Relaxed structures: ZrTa2C3

In ZrTa2C3, every Ta atom was replaced by Ti or Nb. Each began in the structure of ZrTa2C3, and the atoms and the lattice relaxed within its symmetry.

ZrTa2C3 (P-3m1), relaxed in LDA (VASP):
{"group": "P-3m1", "cell": {"a": 3.175, "c": 7.79}, "sites": [["C", "1a", 0, 0, 0], ["C", "2d", "1/3", "2/3", 0.3216], ["Ta", "2d", "1/3", "2/3", 0.8379], ["Zr", "1b", 0, 0, 0.5]]}

ZrTi2C3 (P-3m1), relaxed in PBEsol (our DFT code):
{"group": "P-3m1", "cell": {"a": 3.136, "c": 7.642}, "sites": [["C", "1a", 0, 0, 0], ["C", "2d", "1/3", "2/3", 0.318], ["Ti", "2d", "1/3", "2/3", 0.8408], ["Zr", "1b", 0, 0, 0.5]]}

ZrNb2C3 (P-3m1), relaxed in LDA (VASP):
{"group": "P-3m1", "cell": {"a": 3.194, "c": 7.806}, "sites": [["C", "1a", 0, 0, 0], ["C", "2d", "1/3", "2/3", 0.3253], ["Nb", "2d", "1/3", "2/3", 0.8397], ["Zr", "1b", 0, 0, 0.5]]}

ZrNb2C3 (P-3m1), relaxed in r2SCAN (our DFT code):
{"group": "P-3m1", "cell": {"a": 3.222, "c": 7.873}, "sites": [["C", "1a", 0, 0, 0], ["C", "2d", "1/3", "2/3", 0.324], ["Nb", "2d", "1/3", "2/3", 0.8402], ["Zr", "1b", 0, 0, 0.5]]}
